Relaxed structures: Sn2BiNbO6

In Sn2BiNbO6, every Sn atom was replaced by Fe, Ge or Pb. Each began in the structure of Sn2BiNbO6, and the atoms and the lattice relaxed within its symmetry.

Sn2BiNbO6 (R3), relaxed in r2SCAN+rVV10:
{"group": "R3", "cell": {"a": 5.544, "c": 19.829}, "sites": [["Bi", "3a", 0, 0, 0.668], ["Nb", "3a", 0, 0, 0.3334], ["O", "9b", 0.042, 0.3561, 0.9431], ["O", "9b", 0.0528, 0.6974, 0.056], ["Sn", "3a", 0, 0, 0.1115], ["Sn", "3a", 0, 0, 0.8901]]}

Sn2BiNbO6 (R3), relaxed in rVV10:
{"group": "R3", "cell": {"a": 5.673, "c": 19.171}, "sites": [["Bi", "3a", 0, 0, 0.6634], ["Nb", "3a", 0, 0, 0.3362], ["O", "9b", 0.0473, 0.3613, 0.9403], ["O", "9b", 0.0476, 0.6851, 0.0592], ["Sn", "3a", 0, 0, 0.116], ["Sn", "3a", 0, 0, 0.8857]]}

Fe2BiNbO6 (R3), spin-polarized, relaxed in r2SCAN+rVV10:
{"group": "R3", "cell": {"a": 5.526, "c": 13.478}, "sites": [["Bi", "3a", 0, 0, 0.3734], ["Fe", "3a", 0, 0, 0.1495], ["Fe", "3a", 0, 0, 0.8536], ["Nb", "3a", 0, 0, 0.646], ["O", "9b", 0.0255, 0.4123, 0.4143], ["O", "9b", 0.0353, 0.6904, 0.2449]]}

Fe2BiNbO6 (R3), spin-polarized, relaxed in rVV10:
{"group": "R3", "cell": {"a": 5.59, "c": 13.818}, "sites": [["Bi", "3a", 0, 0, 0.3705], ["Fe", "3a", 0, 0, 0.144], ["Fe", "3a", 0, 0, 0.855], ["Nb", "3a", 0, 0, 0.6452], ["O", "9b", 0.0269, 0.4114, 0.4155], ["O", "9b", 0.0329, 0.6847, 0.2462]]}

Ge2BiNbO6 (R3), relaxed in r2SCAN+rVV10:
{"group": "R3", "cell": {"a": 5.396, "c": 18.784}, "sites": [["Bi", "3a", 0, 0, 0.3217], ["Ge", "3a", 0, 0, 0.1096], ["Ge", "3a", 0, 0, 0.8895], ["Nb", "3a", 0, 0, 0.6725], ["O", "9b", 0.0052, 0.3717, 0.3944], ["O", "9b", 0.0087, 0.611, 0.2745]]}

Ge2BiNbO6 (R3), relaxed in rVV10:
{"group": "R3", "cell": {"a": 5.548, "c": 18.154}, "sites": [["Bi", "3a", 0, 0, 0.3393], ["Ge", "3a", 0, 0, 0.1141], ["Ge", "3a", 0, 0, 0.8844], ["Nb", "3a", 0, 0, 0.6621], ["O", "9b", 0.0133, 0.3855, 0.3965], ["O", "9b", 0.016, 0.6338, 0.2702]]}

Pb2BiNbO6 (R3), relaxed in rVV10:
{"group": "R3", "cell": {"a": 5.989, "c": 15.927}, "sites": [["Bi", "3a", 0, 0, 0.6442], ["Nb", "3a", 0, 0, 0.3506], ["O", "9b", 0.0012, 0.2673, 0.2594], ["O", "9b", 0.0202, 0.6016, 0.0741], ["Pb", "3a", 0, 0, 0.1367], ["Pb", "3a", 0, 0, 0.868]]}

Pb2BiNbO6 (R3), held on the lattice of Sn2BiNbO6, relaxed in r2SCAN+rVV10:
{"group": "R3", "cell": {"a": 5.544, "c": 19.83}, "sites": [["Bi", "3a", 0, 0, 0.3377], ["Nb", "3a", 0, 0, 0.6641], ["O", "9b", 0.0206, 0.3012, 0.7241], ["O", "9b", 0.0371, 0.6668, 0.275], ["Pb", "3a", 0, 0, 0.1165], ["Pb", "3a", 0, 0, 0.8845]]}

Pb2BiNbO6 (R3), held on the lattice of Sn2BiNbO6, relaxed in rVV10:
{"group": "R3", "cell": {"a": 5.673, "c": 19.171}, "sites": [["Bi", "3a", 0, 0, 0.3403], ["Nb", "3a", 0, 0, 0.6616], ["O", "9b", 0.012, 0.2932, 0.7277], ["O", "9b", 0.0416, 0.6702, 0.2721], ["Pb", "3a", 0, 0, 0.1203], ["Pb", "3a", 0, 0, 0.8783]]}
